Relaxed structures: SiO2

In SiO2, one Si atom in 8 (site 2 of 4) was replaced by Be, Mg or Au. All runs used one cell of 24 atoms, in which the atoms and the lattice relaxed.

SiO2 (P1), relaxed in WC (Quantum ESPRESSO):
24
Lattice="2.7079 -3.3924 -6.2796 3.7721 -3.5333 5.7511 -3.3796 -6.961 0.0817" pbc="T T T"
O 2.647 -7.003 -4.147
O 0.746 -5.221 -3.655
O 0.213 -7.822 -3.546
Si 1.355 -6.691 -3.233
O 1.776 -6.686 -1.676
O 5.038 -7.924 -0.379
Si 6.281 -6.876 -0.429
O 0.108 -7.942 -0.074
Si 1.351 -6.893 -0.124
O 3.298 -9.92 0.076
O 2.419 -12.431 0.301
O 1.748 -2.977 0.299
O 0.868 -5.487 0.525
Si 3.875 -8.478 0.61
O 2.649 -7.417 0.704
Si -1.055 -8.495 0.915
O -2.28 -7.434 1.009
Si 2.79 -11.09 1.118
Si 1.24 -4.146 1.341
O 1.49 -10.554 1.909
O -0.411 -8.772 2.401
O 2.435 -4.412 2.428
Si 0.197 -10.242 2.823
O 0.619 -10.237 4.38

Be substituting for Si (site 2 of 4) in SiO2 (P1), 1 in 8, spin-polarized, relaxed in r2SCAN (VASP):
24
Lattice="2.7208 -3.5407 -6.319 3.6269 -3.5613 5.6486 -3.1569 -6.9902 0.0366" pbc="T T T"
O 2.889 -7.12 -4.213
O 0.437 -7.941 -3.668
O 0.949 -5.374 -3.741
Si 1.573 -6.823 -3.305
O 1.946 -6.873 -1.754
Si 6.139 -7.008 -0.552
O 4.913 -8.052 -0.549
O 0.174 -8.019 -0.199
Si 1.413 -6.94 -0.216
O 3.202 -10.036 -0.024
O 2.502 -12.594 0.11
O 1.503 -2.916 0.247
O 0.935 -5.541 0.318
Si 3.819 -8.615 0.494
O 2.633 -7.549 0.68
Si -0.936 -8.517 0.844
Si 2.821 -11.276 0.96
O -2.119 -7.442 1.034
Be 1.177 -4.302 1.136
O 1.516 -10.867 1.821
O -0.228 -8.881 2.264
O 2.279 -4.459 2.374
Si 0.307 -10.338 2.73
O 0.732 -10.274 4.271

Be substituting for Si (site 2 of 4) in SiO2 (P1), 1 in 8, spin-polarized, relaxed in PBEsol (VASP):
24
Lattice="2.7467 -3.495 -6.3604 3.6456 -3.5412 5.6933 -3.2397 -6.9817 0.06" pbc="T T T"
O 2.788 -7.211 -4.276
O 0.937 -5.374 -3.727
O 0.35 -7.95 -3.627
Si 1.527 -6.852 -3.31
O 1.967 -6.894 -1.763
O 4.951 -8.046 -0.511
Si 6.156 -6.961 -0.544
O 0.148 -7.899 -0.152
Si 1.444 -6.902 -0.213
O 3.186 -10.009 0.023
O 2.404 -12.551 0.173
O 1.021 -5.431 0.239
O 1.573 -2.87 0.231
Si 3.839 -8.592 0.534
O 2.658 -7.498 0.707
Si -0.979 -8.482 0.856
Si 2.757 -11.232 1.025
O -2.183 -7.402 1.04
Be 1.219 -4.174 1.119
O 1.464 -10.789 1.895
O -0.272 -8.787 2.307
O 2.267 -4.39 2.358
Si 0.205 -10.279 2.773
O 0.603 -10.226 4.333

Mg substituting for Si (site 2 of 4) in SiO2 (P1), 1 in 8, spin-polarized, relaxed in r2SCAN (VASP):
24
Lattice="2.5766 -3.7573 -6.406 3.6333 -3.4988 5.6649 -3.205 -7.2455 -0.1706" pbc="T T T"
O 0.543 -8.148 -4.042
O 2.972 -7.062 -3.992
O 0.764 -5.53 -3.964
Si 1.448 -6.916 -3.446
O 1.538 -6.978 -1.862
Si 2.882 -14.273 -0.803
O 4.729 -7.915 -0.662
O -0.038 -8.58 -0.499
Si 1.03 -7.343 -0.367
O 3.234 -10.188 -0.325
O 2.585 -12.796 -0.204
Si 3.679 -8.721 0.267
O 1.262 -3.013 0.251
O 0.359 -6.133 0.367
O 2.354 -7.84 0.459
Si 2.897 -11.466 0.639
Si -1.143 -8.932 0.627
O -2.207 -7.737 0.851
Mg 1.044 -4.684 1.238
O 1.615 -11.087 1.578
O -0.314 -9.267 1.996
Si 0.408 -10.607 2.53
O 2.569 -4.645 2.525
O 0.827 -10.405 4.066

Mg substituting for Si (site 2 of 4) in SiO2 (P1), 1 in 8, spin-polarized, relaxed in PBEsol (VASP):
24
Lattice="2.5701 -3.6846 -6.293 3.8265 -3.5206 5.6989 -3.2779 -7.1722 -0.1609" pbc="T T T"
O 0.658 -5.347 -3.967
O 0.38 -7.984 -3.882
O 2.844 -6.947 -3.707
Si 1.279 -6.72 -3.326
O 1.225 -6.615 -1.72
Si 3.086 -14.191 -0.721
O 4.995 -7.9 -0.665
O 0.015 -8.561 -0.404
O 3.484 -10.163 -0.333
Si 1.055 -7.3 -0.251
O 2.75 -12.733 -0.084
Si 3.875 -8.663 0.223
O 2.527 -7.785 0.247
O 1.358 -3.119 0.391
Si 3.023 -11.357 0.702
Si -1.137 -8.932 0.697
O -2.209 -7.709 0.821
O 0.502 -6.245 0.81
O 1.668 -10.867 1.469
Mg 1.154 -4.667 1.58
O -0.329 -9.21 2.111
Si 0.49 -10.565 2.55
O 2.794 -4.695 2.636
O 1.078 -10.332 4.05

Au substituting for Si (site 2 of 4) in SiO2 (P1), 1 in 8, spin-polarized, relaxed in r2SCAN (VASP):
24
Lattice="2.2475 -2.9851 -6.5334 3.6188 -2.8874 6.0756 -3.7797 -6.5574 -0.1011" pbc="T T T"
O 2.407 -5.865 -4.049
O -0.004 -7.07 -3.87
O 0.198 -4.436 -3.914
Si 0.927 -5.824 -3.398
O 1.028 -5.774 -1.789
Si 5.576 -5.763 -0.5
O -0.379 -7.494 -0.425
O 4.118 -6.461 -0.342
Si 0.423 -6.107 -0.35
O 2.276 -3.257 0.143
O 2.533 -8.573 0.26
O 0.839 -0.987 0.252
O -0.373 -4.932 0.424
O 1.928 -11.134 0.471
Si -1.53 -8.221 0.469
Si 3.126 -7.134 0.708
O 1.743 -6.182 0.749
Si 2.267 -9.822 1.301
Au 1.067 -4.432 1.73
O -1.13 -8.094 2.036
O 1.077 -9.458 2.317
Si -0.419 -9.271 2.911
O 2.558 -4.126 2.985
O -0.291 -8.759 4.441

Au substituting for Si (site 2 of 4) in SiO2 (P1), 1 in 8, spin-polarized, relaxed in PBEsol (VASP):
24
Lattice="2.2413 -2.995 -6.5468 3.6539 -2.9094 6.1094 -3.7961 -6.59 -0.1054" pbc="T T T"
O 2.386 -5.881 -4.124
O -0.032 -7.118 -3.873
O 0.18 -4.463 -3.889
Si 0.92 -5.872 -3.415
O 1.073 -5.848 -1.799
Si 5.613 -5.794 -0.478
O -0.353 -7.557 -0.409
O 4.16 -6.517 -0.308
Si 0.454 -6.164 -0.348
O 2.282 -3.279 0.207
O 0.872 -0.97 0.243
O 2.545 -8.613 0.282
O -0.344 -4.959 0.405
O 1.933 -11.184 0.485
Si -1.527 -8.27 0.492
Si 3.156 -7.179 0.749
O 1.772 -6.207 0.772
Si 2.269 -9.868 1.326
Au 1.09 -4.43 1.692
O -1.139 -8.094 2.071
O 1.068 -9.51 2.339
Si -0.439 -9.306 2.923
O 2.527 -4.127 3
O -0.296 -8.807 4.464

Au substituting for Si (site 2 of 4) in SiO2 (P1), 1 in 8, spin-polarized, relaxed in WC (Quantum ESPRESSO):
24
Lattice="2.2424 -3.0081 -6.5397 3.6689 -2.9265 6.1093 -3.7961 -6.6132 -0.1073" pbc="T T T"
O 2.368 -5.9 -4.162
O -0.041 -7.155 -3.863
O 0.172 -4.495 -3.871
Si 0.918 -5.909 -3.416
O 1.11 -5.898 -1.802
Si 5.628 -5.816 -0.463
O -0.326 -7.599 -0.408
Si 0.481 -6.205 -0.35
O 4.189 -6.571 -0.294
O 2.281 -3.271 0.198
O 0.895 -0.94 0.239
O 2.564 -8.661 0.286
O -0.326 -4.996 0.383
O 1.921 -11.231 0.506
Si -1.517 -8.288 0.493
Si 3.176 -7.227 0.76
O 1.796 -6.246 0.776
Si 2.274 -9.909 1.337
Au 1.098 -4.449 1.686
O -1.138 -8.119 2.076
O 1.075 -9.532 2.35
Si -0.438 -9.331 2.929
O 2.53 -4.128 3.009
O -0.299 -8.826 4.471
